Dy8CoGa2Al (Cmc21)

The starting structure is that of Ce8CoGa3 (Cmc21), with Ce replaced by Dy, and the Ga on one of its sites replaced by Al.

VASP relaxed the atoms and the lattice in PBE, with PBE PAW potentials (Al, Co, Ga_d, Dy_3), a 520 eV cutoff, Gaussian smearing of 0.1 eV and 3×3×4 k-points along the computed cell's own vectors. The spins are collinear and spin–orbit coupling is left out, so no moment has an orbital part. An atom's moment is the part within a sphere round it, so the atoms' moments needn't add up to the cell's.

Computing times, on virtual CPUs of a shared Intel Xeon server
Method | k-points | Work | Runs | Total CPU time
PBE (VASP) | 3×3×4 | 1 cell of 24 atoms, relaxed | 3 | 2.9 h
A total includes any relaxation, mostly from another method's geometry, and further runs for band edges, spin states, other properties or references, whose cells and meshes can differ.

The 4f electrons of Dy are frozen in the core, as in Dy³⁺, so no computed moment includes theirs. By Hund's rules the free ion has 10 μB, from spin and orbit together, and a crystal's field can lower that. The PBE formation energy is against the pure elements, each relaxed by the same method, and has no fitted corrections. In a test on known compounds, such values lay typically 0.05 eV per atom from measured enthalpies, and over 0.18 in one case of ten. It doesn't show whether the crystal is stable against other compounds.

The crystal is orthorhombic (Cmc21). Its 24-atom cell in extended XYZ format, in Å:
24
Lattice="5.0346 -8.7406 0 5.0346 8.7406 0 0 0 6.8892" pbc="T T T"
Al 5.035 5.87 0.246
Al 5.035 -5.87 3.691
Co 5.035 2.913 3.862
Co 5.035 -2.913 0.418
Ga 2.462 1.418 0.259
Ga 7.607 1.418 0.259
Ga 7.607 -1.418 3.704
Ga 2.462 -1.418 3.704
Dy 5.035 5.715 3.466
Dy 2.633 1.5 3.35
Dy 7.436 1.5 3.35
Dy 5.035 -5.715 0.022
Dy 7.436 -1.5 6.795
Dy 2.633 -1.5 6.795
Dy 5.035 2.905 1.188
Dy 5.035 -2.905 4.632
Dy 5.035 0.643 5.452
Dy 7.056 4.011 5.449
Dy 3.014 4.011 5.449
Dy 5.035 -0.643 2.007
Dy 3.014 -4.011 2.004
Dy 7.056 -4.011 2.004
Dy 5.035 -8.698 5.304
Dy 5.035 8.698 1.86

Spin moments in μB, without the 4f electrons of Dy, in the same order of atoms:
PBE: 0.00 0.00 0.00 0.00 0.00 0.00 0.00 0.00 0.00 0.00 0.00 0.00 0.00 0.00 0.00 0.00 0.00 0.00 0.00 0.00 0.00 0.00 0.00 0.00

Net spin moment of the 24-atom cell, without the 4f electrons of Dy: PBE gives 0.00 μB
Formation energy: PBE gives −0.369 eV/atom
Volume: PBE gives 25.26 Å³ per atom

In PBE the state given has no atom with a moment of 0.1 μB or more, and no gap or one of under 0.1 eV. Its spins started with sizes of 2.5 μB on Co. The crystal was first relaxed from a start with parallel spins, and one other pattern of signs was then tried at that geometry. That ended with much the same moments as the first. An order that wasn't tried may lie lower. The relaxation kept the symmetry of the atoms and their starting spins. Any distortions of under 0.02 Å were then averaged out.